Tetragonal AlZrCN from first principles

AlZrCN was modelled from CrTiCN (P4/mmm; itself made from TiN by substitution) by replacing Ti by Zr, then replacing Cr by Al.

Method
PBEsol: plane-wave DFT, gave the structure
PET-OMat-S: machine-learned potential, relaxed for itself

Computing times, on virtual CPUs of a shared Intel Xeon (Granite Rapids) server
Method | k-points | One run
PBEsol | 12×12×8 | 12 s on 1 CPU
HSE06 | 7×7×5 | 1.9 min on 1 CPU
PET-OMat-S | n/a | under 1 s on 1 CPU
One run is the wall time to compute the 4-atom cell from scratch, at fixed geometry with those k-points, plus any analysis of its bands, orbitals and charges, which differs between methods.

The density of states is a broadened average over interpolated bands, and can be 20% or more from the value at the Fermi level itself. The formation energy's elemental references include diamond-cubic C. The Fermi velocity is from interpolated bands, which at times puts it 10 to 20% too low.

Properties
Property | PBEsol | PET-OMat-S
Formation energy (eV/atom) | −0.748 | −0.708
Volume per atom (Å³) | 11.03 | 11.33
Bulk modulus (GPa) | 224 | 207
Density of states at E_F (states/eV per atom) | 0.25 | n/a
Shear modulus (GPa) | 141 | 141
Debye temperature from elasticity (K) | 756 | 758
Highest phonon at Γ (cm⁻¹) | 610 | 589
Mean Fermi velocity (10⁵ m/s) | 5.2 | n/a

It has no band gap in PBEsol, and the states at the Fermi level are mainly C p and Zr d.

Stability
At 0 K, PBEsol finds no imaginary vibration at the zone centre, though PET-OMat-S finds it unstable, with imaginary vibration in a supercell of 32 atoms (down to 91i cm⁻¹).

Structure
The crystal is tetragonal, P4/mmm (No. 123), with a = 3.123 Å, c = 4.526 Å. Its sites are C 1b (0, 0, 1/2); N 1c (1/2, 1/2, 0); Zr 1a (0, 0, 0); Al 1d (1/2, 1/2, 1/2).